Relaxed structures from a DFT study of C on Zr's site in ZrO2 (Pca21)

They can include metastable forms and reference structures, such as a clean host or a free molecule. Learned potentials proposed many of the starting structures, and made any amorphous part.

A periodic cell (CO64Zr31, charge +4), relaxed in HSE06:
96
Lattice="10.5722 0 0 5.2861 -10.1442 0 5.2861 0 -10.1948" pbc="T T T"
Zr 18.486 -6.258 -10.069
Zr 13.322 -6.049 -10.05
O 20.01 -9.675 -9.216
O 12.071 -0.138 -8.953
O 14.729 -10.027 -8.945
O 17.209 -5.214 -8.895
O 9.254 -4.853 -8.913
O 14.583 -4.837 -8.883
O 6.803 -0.183 -8.89
O 11.892 -5.277 -8.809
O 16.587 -7.857 -8.513
O 11.303 -2.85 -8.46
O 13.894 -7.27 -8.398
O 5.982 -2.841 -8.382
O 8.66 -2.193 -8.352
O 13.939 -2.078 -8.374
O 8.659 -7.213 -8.285
Zr 13.22 -9.106 -7.724
Zr 5.241 -1.108 -7.725
Zr 18.237 -8.863 -7.606
Zr 15.637 -6.264 -7.601
Zr 7.719 -3.821 -7.637
Zr 13.018 -3.803 -7.613
Zr 10.424 -1.249 -7.603
Zr 10.268 -6.096 -7.493
O 11.525 -7.897 -7.245
O 9.166 -9.908 -6.536
O 6.442 -5.224 -6.352
O 6.551 -0.192 -6.369
O 11.766 -0.119 -6.412
O 14.439 -9.967 -6.328
O 11.772 -5.175 -6.283
O 9.121 -4.83 -6.346
O 14.395 -4.832 -6.348
O 12.381 -7.844 -6.079
O 12.454 -2.794 -5.893
O 4.6 -2.135 -5.892
O 17.687 -7.903 -5.85
O 15.046 -7.274 -5.836
O 7.218 -2.872 -5.804
O 9.861 -2.177 -5.797
O 9.773 -7.176 -5.711
Zr 10.665 -8.963 -5.203
Zr 13.402 -1.159 -5.2
Zr 15.985 -8.966 -5.059
Zr 8.038 -6.249 -5.063
Zr 13.404 -6.106 -5.055
Zr 5.443 -3.815 -5.115
Zr 10.736 -3.822 -5.021
Zr 8.085 -1.203 -5.047
O 9.33 -9.958 -3.922
O 11.987 -0.188 -3.923
O 6.662 -0.134 -3.871
O 6.684 -5.262 -3.773
O 12.024 -5.196 -3.753
O 9.345 -4.865 -3.81
O 14.655 -4.881 -3.814
O 14.626 -9.973 -3.746
O 11.331 -7.88 -3.425
O 3.369 -2.23 -3.387
O 8.665 -7.277 -3.316
O 13.979 -7.3 -3.344
O 6.044 -2.885 -3.296
O 6.055 -7.973 -3.221
O 11.325 -2.853 -3.224
O 8.659 -2.204 -3.235
Zr 12.966 -8.914 -2.652
Zr 7.831 -9.067 -2.647
Zr 5.164 -6.265 -2.637
Zr 10.373 -6.229 -2.638
Zr 7.779 -3.877 -2.559
Zr 5.106 -1.23 -2.621
Zr 13.091 -3.861 -2.469
Zr 10.522 -1.154 -2.52
O 1.44 -0.269 -1.396
O 9.291 -10.05 -1.331
O 9.131 -4.907 -1.253
O 6.593 -0.296 -1.318
O 14.442 -9.798 -1.176
O 6.421 -5.411 -1.187
O 11.685 -5.309 -1.22
O 3.81 -5.212 -1.246
O 4.5 -2.372 -0.883
O 8.167 -7.865 -0.818
O 12.417 -7.93 -0.822
O 9.571 -7.471 -0.796
O 7.212 -3.026 -0.685
O 1.928 -2.943 -0.684
O 9.855 -2.122 -0.717
O 4.69 -7.9 -0.334
C 14.88 -9.063 -0.155
Zr 10.836 -9.135 -0.027
Zr 5.356 -3.953 -0.002
Zr 10.715 -3.865 -0.01
Zr 8.038 -1.351 -0.006
Zr 2.788 -1.164 -0.046

A periodic cell (CO64Zr31, charge +3, net moment 1 μB), relaxed in HSE06:
96
Lattice="10.5722 0 0 5.2861 -10.1442 0 5.2861 0 -10.1948" pbc="T T T"
Zr 16.046 -8.968 -10.192
C 11.189 -7.755 -10.071
Zr 18.599 -6.285 -10.109
Zr 13.484 -6.125 -10.143
O 5.372 -0.105 -9.202
O 14.64 -9.979 -8.93
O 17.298 -5.29 -8.888
O 11.992 -5.205 -8.879
O 9.357 -4.88 -8.88
O 14.637 -4.878 -8.908
O 6.621 -0.342 -8.874
O 12.174 -0.052 -8.932
O 11.233 -7.835 -8.785
O 11.33 -2.768 -8.508
O 16.516 -7.896 -8.367
O 8.646 -7.299 -8.35
O 13.905 -7.237 -8.36
O 5.982 -2.974 -8.412
O 8.625 -2.189 -8.437
O 13.989 -2.119 -8.347
Zr 7.755 -3.859 -7.664
Zr 13.152 -8.886 -7.567
Zr 15.673 -6.225 -7.584
Zr 13.011 -3.811 -7.614
Zr 10.383 -1.206 -7.644
Zr 18.216 -8.842 -7.513
Zr 10.345 -6.147 -7.55
Zr 5.241 -1.457 -7.349
O 9.106 -10.029 -6.55
O 6.48 -0.051 -6.384
O 11.68 -0.13 -6.365
O 14.38 -9.927 -6.341
O 6.471 -5.22 -6.327
O 11.705 -5.153 -6.326
O 9.081 -4.9 -6.345
O 14.361 -4.878 -6.339
O 12.397 -7.803 -6.005
O 6.996 -2.683 -6.024
O 9.784 -7.303 -5.878
O 12.398 -2.791 -5.881
O 9.759 -2.23 -5.927
O 7.128 -7.921 -5.762
O 15.075 -7.268 -5.815
O 4.455 -2.252 -5.696
Zr 10.711 -8.93 -5.092
Zr 8.082 -1.198 -5.07
Zr 13.292 -1.148 -5.123
Zr 15.947 -8.95 -5.028
Zr 8.085 -6.274 -5.038
Zr 13.336 -6.232 -5.047
Zr 5.423 -3.937 -5.04
Zr 10.694 -3.816 -4.999
O 9.31 -9.957 -3.9
O 11.967 -0.148 -3.863
O 14.622 -9.997 -3.783
O 6.688 -5.273 -3.796
O 12.01 -5.221 -3.79
O 9.357 -4.958 -3.808
O 14.639 -4.908 -3.787
O 6.686 -0.195 -3.832
O 11.317 -7.931 -3.359
O 8.669 -2.302 -3.411
O 8.633 -7.314 -3.252
O 13.968 -7.319 -3.252
O 6.032 -2.884 -3.323
O 3.317 -2.182 -3.27
O 6.007 -7.972 -3.21
O 11.289 -2.861 -3.24
Zr 7.737 -9.068 -2.575
Zr 5.146 -6.268 -2.583
Zr 7.785 -3.902 -2.565
Zr 5.111 -1.19 -2.621
Zr 13.061 -9.032 -2.509
Zr 10.41 -6.304 -2.535
Zr 13.056 -3.885 -2.507
Zr 10.416 -1.148 -2.406
O 1.437 -0.383 -1.364
O 9.203 -9.924 -1.308
O 11.777 -5.312 -1.253
O 9.173 -4.877 -1.273
O 6.425 -0.215 -1.267
O 8.975 -0.016 -1.276
O 6.53 -5.32 -1.246
O 3.878 -5.073 -1.232
O 7.188 -2.926 -0.792
O 4.555 -2.28 -0.84
O 12.526 -7.944 -0.747
O 9.784 -7.294 -0.72
O 1.965 -2.978 -0.684
O 9.833 -2.27 -0.739
O 7.02 -7.94 -0.506
O 4.87 -7.381 -0.505
Zr 2.91 -1.241 -0.14
Zr 5.445 -3.943 -0.017
Zr 10.759 -3.912 -0.031
Zr 8.021 -1.306 -0.021

A periodic cell (CO64Zr31, charge +2), relaxed in HSE06:
96
Lattice="10.5722 0 0 5.2861 -10.1442 0 5.2861 0 -10.1948" pbc="T T T"
Zr 16.043 -8.976 -10.181
C 11.178 -7.747 -10.092
Zr 18.608 -6.292 -10.111
Zr 13.474 -6.142 -10.129
O 5.287 -0.086 -9.045
O 14.66 -10 -8.926
O 17.303 -5.307 -8.891
O 12.013 -5.186 -8.874
O 9.369 -4.892 -8.88
O 14.648 -4.894 -8.905
O 6.71 -0.246 -8.853
O 12.211 -0.047 -8.937
O 11.25 -7.762 -8.812
O 11.329 -2.772 -8.495
O 16.526 -7.909 -8.363
O 8.655 -7.299 -8.351
O 13.91 -7.269 -8.375
O 6.003 -2.983 -8.42
O 8.632 -2.212 -8.411
O 13.988 -2.131 -8.368
Zr 7.755 -3.876 -7.656
Zr 13.098 -8.942 -7.614
Zr 15.667 -6.248 -7.582
Zr 13.026 -3.806 -7.613
Zr 10.379 -1.214 -7.634
Zr 18.245 -8.851 -7.516
Zr 10.356 -6.157 -7.543
Zr 5.274 -1.391 -7.459
O 9.103 -10.007 -6.496
O 14.368 -9.937 -6.358
O 11.688 -0.133 -6.377
O 6.457 -5.23 -6.328
O 11.703 -5.156 -6.322
O 9.082 -4.907 -6.34
O 14.35 -4.895 -6.345
O 6.487 -0.086 -6.33
O 12.37 -7.811 -6.033
O 7.051 -2.74 -5.981
O 9.777 -7.306 -5.871
O 12.403 -2.796 -5.882
O 9.777 -2.222 -5.903
O 7.123 -7.917 -5.773
O 15.072 -7.274 -5.807
O 4.466 -2.252 -5.747
Zr 10.702 -8.947 -5.088
Zr 13.326 -6.254 -5.061
Zr 5.414 -3.907 -5.058
Zr 8.069 -1.196 -5.076
Zr 13.324 -1.162 -5.13
Zr 15.947 -8.963 -5.048
Zr 8.075 -6.273 -5.036
Zr 10.695 -3.82 -5
O 9.312 -9.968 -3.869
O 11.968 -0.155 -3.875
O 14.62 -9.996 -3.801
O 6.694 -5.267 -3.792
O 12.009 -5.232 -3.792
O 9.356 -4.96 -3.803
O 14.639 -4.912 -3.798
O 6.687 -0.197 -3.809
O 11.311 -7.931 -3.36
O 8.662 -2.302 -3.407
O 8.624 -7.321 -3.252
O 13.958 -7.319 -3.256
O 6.017 -2.885 -3.309
O 3.326 -2.204 -3.291
O 5.999 -7.969 -3.229
O 11.294 -2.869 -3.248
Zr 7.72 -9.076 -2.574
Zr 5.144 -6.26 -2.595
Zr 7.781 -3.894 -2.555
Zr 5.1 -1.2 -2.585
Zr 13.054 -9.031 -2.511
Zr 10.4 -6.309 -2.533
Zr 13.056 -3.893 -2.512
Zr 10.405 -1.155 -2.425
O 1.404 -0.383 -1.374
O 9.166 -9.933 -1.285
O 11.769 -5.313 -1.256
O 9.156 -4.901 -1.268
O 6.415 -0.205 -1.255
O 8.977 -0.019 -1.302
O 6.513 -5.311 -1.241
O 3.867 -5.073 -1.239
O 7.182 -2.906 -0.787
O 4.532 -2.277 -0.819
O 9.818 -2.313 -0.787
O 12.527 -7.942 -0.749
O 9.787 -7.307 -0.722
O 1.959 -2.977 -0.692
O 7.005 -7.944 -0.539
O 4.849 -7.39 -0.529
Zr 2.832 -1.217 -0.094
Zr 5.44 -3.921 -0.011
Zr 10.761 -3.919 -0.031
Zr 8.066 -1.296 -0.02

A periodic cell (CO64Zr31), relaxed in HSE06:
96
Lattice="10.5722 0 0 5.2861 -10.1442 0 5.2861 0 -10.1948" pbc="T T T"
Zr 10.754 -3.884 -10.194
Zr 16.05 -3.865 -10.18
Zr 13.4 -1.155 -10.177
C 11.167 -7.76 -10.088
Zr 18.606 -6.271 -10.093
Zr 13.494 -6.137 -10.131
O 11.938 -0.198 -8.951
O 14.646 -9.983 -8.938
O 19.782 -10.03 -8.852
O 17.297 -5.257 -8.886
O 12.016 -5.249 -8.874
O 9.363 -4.881 -8.898
O 14.677 -4.933 -8.896
O 11.206 -7.827 -8.811
O 6.777 -0.246 -8.824
O 16.583 -7.937 -8.408
O 13.923 -7.308 -8.4
O 6 -2.875 -8.376
O 11.291 -2.885 -8.404
O 13.95 -2.28 -8.402
O 8.663 -2.221 -8.363
O 8.627 -7.234 -8.311
Zr 13.086 -9.046 -7.672
Zr 18.356 -9.009 -7.691
Zr 10.406 -1.21 -7.676
Zr 5.109 -1.115 -7.721
Zr 15.693 -6.305 -7.592
Zr 10.332 -6.154 -7.557
Zr 13.04 -3.868 -7.601
Zr 7.736 -3.844 -7.63
O 14.421 -9.981 -6.401
O 9.092 -4.909 -6.352
O 11.791 -0.185 -6.414
O 6.484 -0.15 -6.358
O 9.152 -9.95 -6.34
O 6.447 -5.248 -6.342
O 11.715 -5.208 -6.309
O 14.367 -4.94 -6.347
O 12.413 -7.879 -6
O 4.56 -2.213 -5.868
O 7.19 -7.947 -5.834
O 9.83 -7.283 -5.844
O 15.107 -7.302 -5.814
O 7.205 -2.875 -5.82
O 12.481 -2.861 -5.827
O 9.863 -2.204 -5.846
Zr 10.73 -8.971 -5.094
Zr 16.037 -8.988 -5.12
Zr 8.069 -6.306 -5.065
Zr 13.341 -6.287 -5.076
Zr 5.426 -3.862 -5.104
Zr 8.104 -1.202 -5.089
Zr 13.405 -1.205 -5.119
Zr 10.722 -3.838 -5.01
O 14.66 -9.976 -3.863
O 12.008 -0.174 -3.9
O 9.351 -9.992 -3.802
O 6.714 -5.26 -3.801
O 12.032 -5.248 -3.783
O 9.37 -4.945 -3.806
O 14.666 -4.907 -3.818
O 6.721 -0.187 -3.83
O 6.025 -7.962 -3.27
O 11.314 -7.921 -3.34
O 13.973 -7.293 -3.255
O 6.005 -2.879 -3.288
O 8.674 -2.265 -3.349
O 3.364 -2.238 -3.308
O 8.631 -7.312 -3.248
O 11.306 -2.887 -3.228
Zr 7.735 -9.079 -2.586
Zr 5.173 -6.241 -2.617
Zr 13.069 -9.003 -2.548
Zr 10.407 -6.28 -2.544
Zr 7.771 -3.867 -2.541
Zr 13.065 -3.908 -2.5
Zr 5.114 -1.21 -2.53
Zr 10.415 -1.141 -2.472
O 14.283 -10.139 -1.401
O 1.39 -0.351 -1.4
O 9.143 -9.927 -1.255
O 3.87 -5.071 -1.253
O 9.169 -4.854 -1.258
O 6.433 -0.151 -1.285
O 6.524 -5.297 -1.248
O 11.763 -5.287 -1.239
O 7.201 -2.882 -0.757
O 4.541 -2.247 -0.772
O 12.553 -7.945 -0.727
O 9.785 -7.284 -0.745
O 1.976 -2.961 -0.676
O 9.882 -2.214 -0.716
O 7.006 -7.929 -0.53
O 4.843 -7.385 -0.536
Zr 10.722 -8.975 -0.007
Zr 2.744 -1.15 -0.005

A periodic cell (CO64Zr31, charge -1, net moment 1 μB), relaxed in HSE06:
96
Lattice="10.5722 0 0 5.2861 -10.1442 0 5.2861 0 -10.1948" pbc="T T T"
Zr 10.747 -3.869 -10.182
Zr 16.017 -3.898 -10.175
Zr 13.394 -1.155 -10.172
C 11.333 -7.579 -10.112
Zr 18.643 -6.279 -10.103
Zr 13.383 -6.209 -10.126
O 14.63 -9.977 -8.935
O 17.307 -5.275 -8.898
O 9.37 -4.884 -8.895
O 14.67 -4.946 -8.886
O 11.939 -0.197 -8.948
O 19.785 -10.031 -8.849
O 11.296 -7.787 -8.798
O 12.007 -5.188 -8.847
O 6.762 -0.275 -8.824
O 16.587 -7.938 -8.407
O 13.934 -7.321 -8.381
O 5.991 -2.893 -8.371
O 11.293 -2.849 -8.402
O 13.952 -2.282 -8.41
O 8.662 -2.231 -8.363
O 8.651 -7.251 -8.33
Zr 13.05 -9.039 -7.685
Zr 18.356 -9.01 -7.694
Zr 10.396 -1.196 -7.671
Zr 5.107 -1.128 -7.721
Zr 15.683 -6.303 -7.608
Zr 10.362 -6.188 -7.585
Zr 7.736 -3.857 -7.635
Zr 13.05 -3.865 -7.6
O 14.4 -9.975 -6.403
O 9.098 -4.914 -6.357
O 6.466 -0.153 -6.354
O 11.784 -0.181 -6.411
O 9.145 -9.955 -6.332
O 6.444 -5.248 -6.348
O 11.718 -5.221 -6.304
O 14.365 -4.939 -6.339
O 12.419 -7.889 -5.978
O 9.838 -7.292 -5.854
O 4.552 -2.22 -5.867
O 7.193 -7.943 -5.842
O 15.108 -7.301 -5.809
O 7.199 -2.873 -5.83
O 12.478 -2.861 -5.819
O 9.857 -2.205 -5.843
Zr 10.725 -8.972 -5.081
Zr 16.035 -8.983 -5.117
Zr 8.076 -6.303 -5.074
Zr 13.342 -6.287 -5.069
Zr 5.423 -3.871 -5.099
Zr 8.097 -1.203 -5.091
Zr 13.396 -1.204 -5.105
Zr 10.718 -3.85 -5.02
O 14.66 -9.976 -3.861
O 12.006 -0.164 -3.892
O 9.356 -9.997 -3.795
O 6.716 -5.267 -3.804
O 12.028 -5.249 -3.781
O 9.368 -4.944 -3.808
O 14.661 -4.903 -3.809
O 6.728 -0.187 -3.823
O 8.662 -2.263 -3.352
O 6.022 -7.956 -3.278
O 11.314 -7.923 -3.332
O 8.637 -7.327 -3.276
O 13.965 -7.294 -3.25
O 5.997 -2.875 -3.298
O 3.353 -2.233 -3.3
O 11.29 -2.887 -3.235
Zr 7.716 -9.068 -2.553
Zr 5.166 -6.244 -2.594
Zr 13.071 -9.001 -2.542
Zr 10.387 -6.286 -2.529
Zr 7.77 -3.88 -2.531
Zr 13.05 -3.905 -2.495
Zr 5.111 -1.208 -2.526
Zr 10.402 -1.154 -2.472
O 1.38 -0.395 -1.401
O 8.996 -0.004 -1.394
O 9.137 -9.942 -1.253
O 6.495 -5.238 -1.27
O 3.844 -5.037 -1.256
O 9.129 -4.88 -1.256
O 6.426 -0.139 -1.284
O 11.752 -5.29 -1.242
O 9.825 -7.3 -0.76
O 7.189 -2.853 -0.762
O 4.535 -2.241 -0.765
O 12.582 -7.95 -0.722
O 1.96 -2.973 -0.665
O 9.868 -2.234 -0.722
O 7.115 -8.026 -0.595
O 4.948 -7.278 -0.57
Zr 10.711 -8.967 -0.005
Zr 2.734 -1.166 -0.009

A periodic cell (CO64Zr31, charge -2), relaxed in HSE06:
96
Lattice="10.5722 0 0 5.2861 -10.1442 0 5.2861 0 -10.1948" pbc="T T T"
Zr 18.616 -6.231 -10.172
Zr 16.048 -3.85 -10.182
Zr 13.454 -6.134 -10.122
C 10.88 -7.339 -9.959
O 14.635 -9.978 -8.981
O 9.355 -4.891 -8.973
O 11.934 -0.203 -8.982
O 19.776 -10.027 -8.909
O 17.299 -5.259 -8.913
O 12.047 -5.202 -8.888
O 14.685 -4.931 -8.913
O 6.778 -0.258 -8.864
O 16.555 -7.969 -8.382
O 6.021 -2.885 -8.377
O 11.3 -2.878 -8.401
O 13.97 -2.275 -8.419
O 8.674 -2.229 -8.401
O 13.868 -7.265 -8.291
O 8.6 -7.242 -8.317
Zr 5.142 -1.087 -7.766
Zr 18.375 -9.022 -7.726
Zr 10.434 -6.389 -7.68
Zr 7.802 -3.891 -7.657
Zr 10.398 -1.199 -7.706
Zr 13.028 -9.038 -7.628
Zr 15.706 -6.301 -7.613
Zr 13.069 -3.874 -7.617
O 11.183 -8.23 -7.416
O 11.828 -0.215 -6.451
O 9.187 -9.971 -6.402
O 14.479 -9.99 -6.424
O 6.509 -5.276 -6.381
O 9.163 -4.927 -6.403
O 14.446 -4.906 -6.38
O 11.808 -5.33 -6.345
O 6.585 -0.324 -6.342
O 4.579 -2.215 -5.878
O 9.879 -2.233 -5.868
O 7.25 -7.991 -5.82
O 15.204 -7.245 -5.786
O 7.261 -2.942 -5.805
O 12.499 -2.913 -5.831
O 9.845 -7.188 -5.584
O 12.718 -8.094 -5.484
Zr 16.048 -8.992 -5.162
Zr 10.822 -8.916 -5.219
Zr 13.426 -1.209 -5.175
Zr 8.087 -6.284 -5.091
Zr 13.394 -6.263 -5.062
Zr 5.464 -3.869 -5.147
Zr 10.729 -3.93 -5.103
Zr 8.123 -1.21 -5.11
O 11.999 -0.199 -3.954
O 9.344 -9.96 -3.882
O 14.67 -9.969 -3.892
O 14.66 -4.885 -3.856
O 12.008 -5.259 -3.802
O 6.704 -5.246 -3.825
O 9.349 -4.912 -3.82
O 6.705 -0.209 -3.835
O 6.018 -7.975 -3.291
O 5.987 -2.871 -3.306
O 11.277 -2.886 -3.274
O 3.352 -2.197 -3.324
O 8.651 -2.236 -3.323
O 11.236 -7.968 -3.213
O 13.967 -7.225 -3.17
O 8.553 -7.248 -3.128
Zr 7.757 -9.093 -2.682
Zr 13.043 -8.972 -2.604
Zr 5.165 -6.233 -2.635
Zr 7.76 -3.86 -2.555
Zr 5.125 -1.169 -2.589
Zr 10.364 -6.29 -2.55
Zr 13.03 -3.87 -2.549
Zr 10.415 -1.131 -2.508
O 14.261 -10.132 -1.452
O 1.398 -0.289 -1.444
O 9.144 -9.889 -1.308
O 6.491 -5.254 -1.269
O 11.75 -5.275 -1.256
O 3.845 -4.964 -1.313
O 9.148 -4.839 -1.262
O 6.434 -0.153 -1.306
O 7.206 -2.869 -0.765
O 4.555 -2.195 -0.783
O 12.524 -7.945 -0.711
O 4.667 -7.287 -0.671
O 9.754 -7.27 -0.674
O 1.958 -2.923 -0.719
O 9.9 -2.188 -0.727
O 6.759 -7.729 -0.203
Zr 10.728 -8.972 -0.032
Zr 5.435 -3.856 -0.008
Zr 2.748 -1.116 -0.042
Zr 8.114 -1.142 -0.024

A periodic cell (CO64Zr31, charge +1, net moment 1 μB), relaxed in HSE06:
96
Lattice="10.5722 0 0 5.2861 -10.1442 0 5.2861 0 -10.1948" pbc="T T T"
C 11.171 -7.766 -10.097
Zr 18.604 -6.284 -10.105
Zr 13.486 -6.129 -10.136
O 19.826 -10.109 -8.878
O 14.655 -9.988 -8.932
O 17.29 -5.276 -8.897
O 12.005 -5.247 -8.874
O 9.362 -4.905 -8.895
O 14.643 -4.876 -8.901
O 11.982 -0.163 -8.944
O 11.2 -7.854 -8.819
O 6.782 -0.264 -8.799
O 16.558 -7.925 -8.389
O 13.917 -7.289 -8.402
O 5.997 -2.916 -8.369
O 11.312 -2.862 -8.435
O 8.67 -2.238 -8.372
O 13.941 -2.11 -8.351
O 8.639 -7.278 -8.328
Zr 13.093 -9.032 -7.667
Zr 10.406 -1.209 -7.669
Zr 18.288 -8.954 -7.627
Zr 15.67 -6.275 -7.596
Zr 10.351 -6.171 -7.555
Zr 7.756 -3.872 -7.634
Zr 13.024 -3.842 -7.605
Zr 5.227 -1.204 -7.642
O 14.411 -9.975 -6.389
O 9.152 -9.947 -6.376
O 9.102 -4.918 -6.357
O 14.367 -4.918 -6.353
O 11.762 -0.17 -6.397
O 6.456 -5.252 -6.346
O 11.727 -5.174 -6.336
O 6.502 -0.145 -6.33
O 12.397 -7.858 -6.022
O 9.859 -2.207 -5.853
O 7.174 -7.946 -5.831
O 9.826 -7.28 -5.844
O 15.102 -7.293 -5.818
O 7.199 -2.865 -5.847
O 12.481 -2.841 -5.842
O 4.584 -2.207 -5.843
Zr 10.725 -8.964 -5.09
Zr 16.006 -8.984 -5.094
Zr 8.076 -6.3 -5.062
Zr 13.343 -6.281 -5.082
Zr 5.432 -3.879 -5.094
Zr 8.107 -1.208 -5.074
Zr 13.401 -1.184 -5.133
Zr 10.726 -3.832 -5.008
O 12.006 -0.174 -3.894
O 9.344 -9.987 -3.816
O 14.655 -9.985 -3.838
O 6.709 -5.269 -3.808
O 12.028 -5.246 -3.798
O 9.366 -4.947 -3.815
O 14.663 -4.911 -3.816
O 6.716 -0.19 -3.82
O 6.022 -7.966 -3.268
O 11.315 -7.928 -3.34
O 8.632 -7.316 -3.254
O 13.969 -7.301 -3.265
O 6.013 -2.888 -3.292
O 8.674 -2.273 -3.343
O 3.361 -2.235 -3.321
O 11.305 -2.888 -3.225
Zr 7.733 -9.08 -2.582
Zr 5.167 -6.251 -2.616
Zr 7.774 -3.891 -2.561
Zr 13.064 -9.003 -2.547
Zr 10.404 -6.288 -2.548
Zr 13.069 -3.907 -2.51
Zr 5.102 -1.218 -2.548
Zr 10.422 -1.148 -2.455
O 14.277 -10.138 -1.373
O 1.388 -0.35 -1.385
O 9.148 -9.931 -1.257
O 6.523 -5.307 -1.254
O 11.774 -5.298 -1.253
O 3.87 -5.075 -1.251
O 9.177 -4.864 -1.27
O 6.43 -0.181 -1.279
O 7.198 -2.916 -0.764
O 4.539 -2.26 -0.783
O 12.544 -7.956 -0.729
O 9.788 -7.282 -0.738
O 1.969 -2.961 -0.679
O 9.856 -2.235 -0.717
O 7.011 -7.925 -0.534
O 4.845 -7.395 -0.543
Zr 8.05 -1.207 -0.06
Zr 10.725 -8.975 -0.004
Zr 5.445 -3.909 -0.008
Zr 10.769 -3.883 -0.016
Zr 2.755 -1.158 -0.009

A periodic cell (CO64Zr31, charge +4), relaxed in DD-RSH-CAM:
96
Lattice="10.5722 0 0 5.2861 -10.1442 0 5.2861 0 -10.1948" pbc="T T T"
Zr 10.644 -3.952 -10.179
Zr 13.311 -1.352 -10.185
Zr 18.476 -6.26 -10.057
Zr 13.328 -6.047 -10.034
O 20.028 -9.71 -9.217
O 14.742 -10.033 -8.925
O 17.224 -5.198 -8.888
O 9.268 -4.866 -8.908
O 14.597 -4.849 -8.879
O 6.824 -0.185 -8.866
O 12.091 -0.113 -8.947
O 11.914 -5.254 -8.798
O 16.599 -7.837 -8.52
O 11.328 -2.82 -8.489
O 13.909 -7.288 -8.416
O 5.994 -2.825 -8.405
O 8.682 -2.218 -8.387
O 13.952 -2.1 -8.397
O 8.665 -7.227 -8.306
Zr 13.222 -9.103 -7.707
Zr 5.241 -1.115 -7.709
Zr 18.236 -8.855 -7.59
Zr 15.638 -6.264 -7.588
Zr 7.721 -3.814 -7.633
Zr 13.02 -3.8 -7.599
Zr 10.423 -1.257 -7.589
Zr 10.263 -6.098 -7.482
O 11.55 -7.868 -7.254
O 9.145 -9.921 -6.524
O 6.522 -0.17 -6.354
O 11.74 -0.099 -6.408
O 14.417 -9.982 -6.313
O 6.419 -5.205 -6.343
O 11.746 -5.158 -6.269
O 9.092 -4.855 -6.341
O 14.371 -4.848 -6.342
O 12.366 -7.831 -6.078
O 17.665 -7.881 -5.863
O 15.032 -7.291 -5.851
O 12.435 -2.769 -5.914
O 4.582 -2.155 -5.917
O 7.199 -2.842 -5.838
O 9.84 -2.201 -5.826
O 9.746 -7.204 -5.747
Zr 10.659 -8.96 -5.19
Zr 13.399 -1.165 -5.189
Zr 5.441 -3.807 -5.114
Zr 15.979 -8.965 -5.043
Zr 8.039 -6.259 -5.047
Zr 13.399 -6.108 -5.041
Zr 10.734 -3.81 -5.007
Zr 8.08 -1.206 -5.034
O 9.347 -9.973 -3.906
O 12.009 -0.168 -3.925
O 6.684 -0.119 -3.859
O 6.705 -5.247 -3.758
O 9.368 -4.882 -3.807
O 14.677 -4.896 -3.817
O 14.646 -9.986 -3.726
O 12.044 -5.181 -3.742
O 11.348 -7.861 -3.446
O 13.997 -7.311 -3.354
O 3.385 -2.247 -3.406
O 8.69 -7.299 -3.338
O 6.063 -2.857 -3.327
O 8.681 -2.233 -3.277
O 6.074 -7.949 -3.235
O 11.343 -2.83 -3.247
Zr 7.84 -9.072 -2.639
Zr 12.969 -8.903 -2.644
Zr 5.174 -6.255 -2.632
Zr 10.387 -6.228 -2.629
Zr 7.788 -3.869 -2.553
Zr 5.109 -1.236 -2.6
Zr 13.095 -3.855 -2.462
Zr 10.53 -1.157 -2.507
O 1.429 -0.262 -1.393
O 9.275 -10.061 -1.311
O 9.113 -4.916 -1.25
O 6.566 -0.283 -1.306
O 14.409 -9.83 -1.152
O 6.406 -5.407 -1.166
O 11.67 -5.291 -1.211
O 3.791 -5.226 -1.245
O 4.478 -2.399 -0.907
O 12.402 -7.917 -0.837
O 8.191 -7.834 -0.847
O 9.585 -7.47 -0.818
O 7.189 -3.002 -0.722
O 1.909 -2.925 -0.705
O 9.829 -2.147 -0.75
O 4.682 -7.955 -0.34
C 14.874 -9.099 -0.148
Zr 10.834 -9.129 -0.007
Zr 10.71 -3.859 -0.001
Zr 2.776 -1.163 -0.033
